Relaxed structures: Pb2SSe

Films of Pb2SSe with (110) faces were cut to different thicknesses. Each has the bulk's composition, and bare surfaces. The in-plane lattice was held at the bulk's, and all atoms relaxed.

The (110) surface of Pb2SSe (I41/amd), 4.2 Å film, relaxed in r2SCAN:
8
Lattice="7.4433 0.0009 0 -2.4763 7.0193 0 0 0 15.1238" pbc="T T F"
Pb 0.556 3.544 6.542
Pb 3.173 6.986 6.542
Se 3.103 1.755 6.723
S -1.857 5.264 6.949
S 1.864 5.265 8.175
Se -0.619 1.755 8.401
Pb 4.277 3.545 8.582
Pb -0.548 6.985 8.582

The (110) surface of Pb2SSe (I41/amd), 4.2 Å film, relaxed in PBEsol:
8
Lattice="7.354 0 0 -2.4474 6.9348 0 0 0 15.1238" pbc="T T F"
Pb 0.55 3.498 6.571
Pb 3.133 6.904 6.571
Se 3.065 1.734 6.684
S -1.836 5.201 6.91
S 1.841 5.201 8.214
Se -0.612 1.734 8.439
Pb 4.227 3.498 8.553
Pb -0.544 6.904 8.553

The (110) surface of Pb2SSe (I41/amd), 6.4 Å film, relaxed in r2SCAN:
12
Lattice="7.4433 0.0009 0 -2.4763 7.0193 0 0 0 17.2475" pbc="T T F"
Se 3.103 1.755 6.513
Pb 0.565 3.637 6.605
Pb 3.164 6.893 6.605
S -1.857 5.264 6.66
Se -0.619 1.755 8.624
Pb 4.328 3.522 8.624
S 1.864 5.265 8.624
Pb -0.599 7.008 8.624
Pb 5.444 0.013 10.643
S 3.103 1.755 10.587
Pb 0.761 3.498 10.643
Se -1.857 5.264 10.735

The (110) surface of Pb2SSe (I41/amd), 6.4 Å film, relaxed in PBEsol:
12
Lattice="7.354 0 0 -2.4474 6.9348 0 0 0 17.2475" pbc="T T F"
Se 3.065 1.734 6.54
Pb 0.573 3.587 6.638
Pb 3.11 6.816 6.638
S -1.836 5.201 6.687
Se -0.612 1.734 8.624
Pb 4.274 3.48 8.624
S 1.841 5.201 8.624
Pb -0.591 6.922 8.624
Pb 5.389 0 10.61
S 3.065 1.734 10.56
Pb 0.741 3.467 10.61
Se -1.836 5.201 10.707

The (110) surface of Pb2SSe (I41/amd), 8.5 Å film, relaxed in r2SCAN:
16
Lattice="7.4433 0.0009 0 -2.4763 7.0193 0 0 0 19.3713" pbc="T T F"
Pb 0.585 3.577 6.429
Pb 3.144 6.953 6.429
Se 3.103 1.755 6.49
S -1.857 5.264 6.747
S 1.864 5.265 8.152
Se -0.619 1.755 8.268
Pb 4.292 3.528 8.414
Pb -0.563 7.002 8.414
Pb 5.53 0.018 10.957
Pb 0.675 3.492 10.957
Se -1.857 5.264 11.103
S 3.103 1.755 11.219
S -0.619 1.755 12.624
Pb 1.823 0.067 12.942
Pb 4.383 3.443 12.942
Se 1.864 5.265 12.881

The (110) surface of Pb2SSe (I41/amd), 10.6 Å film, relaxed in r2SCAN:
20
Lattice="7.4433 0.0009 0 -2.4763 7.0193 0 0 0 21.4951" pbc="T T F"
Se 3.103 1.755 6.436
Pb 0.592 3.627 6.591
Pb 3.137 6.903 6.591
S -1.857 5.264 6.656
Se -0.619 1.755 8.476
Pb 4.304 3.514 8.477
S 1.864 5.265 8.506
Pb -0.575 7.016 8.477
Pb 5.513 0.05 10.748
S 3.103 1.755 10.748
Pb 0.693 3.46 10.748
Se -1.857 5.264 10.748
Pb 1.844 0.038 13.019
S -0.619 1.755 12.989
Pb 4.361 3.473 13.019
Se 1.864 5.265 13.019
S -1.857 5.264 14.839
Pb 5.703 0.01 14.904
Pb 0.502 3.5 14.904
Se 3.103 1.755 15.059

The (110) surface of Pb2SSe (I41/amd), 10.6 Å film, relaxed in PBEsol:
20
Lattice="7.354 0 0 -2.4474 6.9348 0 0 0 21.4951" pbc="T T F"
Se 3.065 1.734 6.485
Pb 0.593 3.592 6.643
Pb 3.09 6.811 6.643
S -1.836 5.201 6.704
Pb 1.883 0 8.523
Se -0.612 1.734 8.515
Pb 4.248 3.468 8.523
S 1.841 5.201 8.57
Pb 5.456 0.042 10.748
S 3.065 1.734 10.748
Pb 0.675 3.425 10.748
Se -1.836 5.201 10.748
S -0.612 1.734 12.925
Pb 1.824 0.042 12.972
Pb 4.307 3.426 12.972
Se 1.841 5.201 12.98
S -1.836 5.201 14.791
Pb 5.64 0.021 14.852
Pb 0.49 3.447 14.852
Se 3.065 1.734 15.01
